Relaxed structures: Zr5CuSb3

In Zr5CuSb3, one Cu atom in 4 was replaced by Li, Fe or Au. All runs used one cell of 36 atoms, in which the atoms and the lattice relaxed.

Zr5CuSb3 (P63/mcm), relaxed in r2SCAN:
{"group": "P6_3/mcm", "cell": {"a": 8.614, "c": 5.819}, "sites": [["Cu", "2b", 0, 0, 0], ["Sb", "6g", 0, 0.3857, 0.75], ["Zr", "4d", "1/3", "2/3", 0], ["Zr", "6g", 0, 0.2627, 0.25]]}

Zr5CuSb3 (P63/mcm), relaxed in PBEsol:
{"group": "P6_3/mcm", "cell": {"a": 8.526, "c": 5.762}, "sites": [["Cu", "2b", 0, 0, 0], ["Sb", "6g", 0, 0.3854, 0.25], ["Zr", "4d", "1/3", "2/3", 0], ["Zr", "6g", 0, 0.264, 0.75]]}

Zr5CuSb3 (P63/mcm), relaxed in HSE06:
{"group": "P6_3/mcm", "cell": {"a": 8.577, "c": 5.798}, "sites": [["Cu", "2b", 0, 0, 0], ["Sb", "6g", 0, 0.3848, 0.75], ["Zr", "4d", "1/3", "2/3", 0], ["Zr", "6g", 0, 0.2652, 0.25]]}

Li substituting for Cu in Zr5CuSb3 (P63/mcm), 1 in 4, relaxed in r2SCAN:
{"group": "P-31m", "cell": {"a": 8.617, "c": 11.654}, "sites": [["Cu", "1b", 0, 0, 0.5], ["Cu", "2e", 0, 0, 0.2499], ["Li", "1a", 0, 0, 0], ["Sb", "6k", 0, 0.3803, 0.8767], ["Sb", "6k", 0, 0.3872, 0.375], ["Zr", "2c", "1/3", "2/3", 0], ["Zr", "2d", "1/3", "2/3", 0.5], ["Zr", "4h", "1/3", "2/3", 0.2489], ["Zr", "6k", 0, 0.2611, 0.6244], ["Zr", "6k", 0, 0.2701, 0.1294]]}

Li substituting for Cu in Zr5CuSb3 (P63/mcm), 1 in 4, relaxed in PBEsol:
{"group": "P-31m", "cell": {"a": 8.528, "c": 11.541}, "sites": [["Cu", "1b", 0, 0, 0.5], ["Cu", "2e", 0, 0, 0.2494], ["Li", "1a", 0, 0, 0], ["Sb", "6k", 0, 0.3804, 0.8765], ["Sb", "6k", 0, 0.3867, 0.3752], ["Zr", "2c", "1/3", "2/3", 0], ["Zr", "2d", "1/3", "2/3", 0.5], ["Zr", "4h", "1/3", "2/3", 0.249], ["Zr", "6k", 0, 0.2626, 0.6246], ["Zr", "6k", 0, 0.2708, 0.129]]}

Li substituting for Cu in Zr5CuSb3 (P63/mcm), 1 in 4, relaxed in HSE06:
{"group": "P-31m", "cell": {"a": 8.579, "c": 11.606}, "sites": [["Cu", "1b", 0, 0, 0.5], ["Cu", "2e", 0, 0, 0.2507], ["Li", "1a", 0, 0, 0], ["Sb", "6k", 0, 0.3803, 0.8766], ["Sb", "6k", 0, 0.3859, 0.3749], ["Zr", "2c", "1/3", "2/3", 0], ["Zr", "2d", "1/3", "2/3", 0.5], ["Zr", "4h", "1/3", "2/3", 0.249], ["Zr", "6k", 0, 0.2638, 0.6245], ["Zr", "6k", 0, 0.271, 0.1283]]}

Fe substituting for Cu in Zr5CuSb3 (P63/mcm), 1 in 4, relaxed in r2SCAN:
{"group": "P-31m", "cell": {"a": 8.611, "c": 11.663}, "sites": [["Cu", "1b", 0, 0, 0.5], ["Cu", "2e", 0, 0, 0.2465], ["Fe", "1a", 0, 0, 0], ["Sb", "6k", 0, 0.3831, 0.3766], ["Sb", "6k", 0, 0.3929, 0.8729], ["Zr", "2c", "1/3", "2/3", 0], ["Zr", "2d", "1/3", "2/3", 0.5], ["Zr", "4h", "1/3", "2/3", 0.252], ["Zr", "6k", 0, 0.2518, 0.1157], ["Zr", "6k", 0, 0.2645, 0.6263]]}

Fe substituting for Cu in Zr5CuSb3 (P63/mcm), 1 in 4, relaxed in PBEsol:
{"group": "P-31m", "cell": {"a": 8.525, "c": 11.536}, "sites": [["Cu", "1b", 0, 0, 0.5], ["Cu", "2e", 0, 0, 0.2483], ["Fe", "1a", 0, 0, 0], ["Sb", "6k", 0, 0.3832, 0.376], ["Sb", "6k", 0, 0.3922, 0.8732], ["Zr", "2c", "1/3", "2/3", 0], ["Zr", "2d", "1/3", "2/3", 0.5], ["Zr", "4h", "1/3", "2/3", 0.2518], ["Zr", "6k", 0, 0.2535, 0.1166], ["Zr", "6k", 0, 0.2659, 0.6261]]}

Fe substituting for Cu in Zr5CuSb3 (P63/mcm), 1 in 4, relaxed in HSE06:
{"group": "P-31m", "cell": {"a": 8.569, "c": 11.641}, "sites": [["Cu", "1b", 0, 0, 0.5], ["Cu", "2e", 0, 0, 0.2455], ["Fe", "1a", 0, 0, 0], ["Sb", "6k", 0, 0.3815, 0.3773], ["Sb", "6k", 0, 0.3941, 0.8723], ["Zr", "2c", "1/3", "2/3", 0], ["Zr", "2d", "1/3", "2/3", 0.5], ["Zr", "4h", "1/3", "2/3", 0.2526], ["Zr", "6k", 0, 0.2515, 0.1131], ["Zr", "6k", 0, 0.2676, 0.6268]]}

Au substituting for Cu in Zr5CuSb3 (P63/mcm), 1 in 4, relaxed in r2SCAN:
{"group": "P-31m", "cell": {"a": 8.641, "c": 11.675}, "sites": [["Au", "1a", 0, 0, 0], ["Cu", "1b", 0, 0, 0.5], ["Cu", "2e", 0, 0, 0.2472], ["Sb", "6k", 0, 0.3832, 0.8752], ["Sb", "6k", 0, 0.3871, 0.3763], ["Zr", "2c", "1/3", "2/3", 0], ["Zr", "2d", "1/3", "2/3", 0.5], ["Zr", "4h", "1/3", "2/3", 0.25], ["Zr", "6k", 0, 0.2611, 0.6248], ["Zr", "6k", 0, 0.2709, 0.13]]}

Au substituting for Cu in Zr5CuSb3 (P63/mcm), 1 in 4, relaxed in PBEsol:
{"group": "P-31m", "cell": {"a": 8.553, "c": 11.561}, "sites": [["Au", "1a", 0, 0, 0], ["Cu", "1b", 0, 0, 0.5], ["Cu", "2e", 0, 0, 0.2469], ["Sb", "6k", 0, 0.3828, 0.8752], ["Sb", "6k", 0, 0.3867, 0.3764], ["Zr", "2c", "1/3", "2/3", 0], ["Zr", "2d", "1/3", "2/3", 0.5], ["Zr", "4h", "1/3", "2/3", 0.25], ["Zr", "6k", 0, 0.2624, 0.6249], ["Zr", "6k", 0, 0.2722, 0.1297]]}

Au substituting for Cu in Zr5CuSb3 (P63/mcm), 1 in 4, relaxed in HSE06:
{"group": "P-31m", "cell": {"a": 8.604, "c": 11.628}, "sites": [["Au", "1a", 0, 0, 0], ["Cu", "1b", 0, 0, 0.5], ["Cu", "2e", 0, 0, 0.2455], ["Sb", "6k", 0, 0.3827, 0.8751], ["Sb", "6k", 0, 0.386, 0.3763], ["Zr", "2c", "1/3", "2/3", 0], ["Zr", "2d", "1/3", "2/3", 0.5], ["Zr", "4h", "1/3", "2/3", 0.2501], ["Zr", "6k", 0, 0.2641, 0.6247], ["Zr", "6k", 0, 0.2721, 0.1294]]}
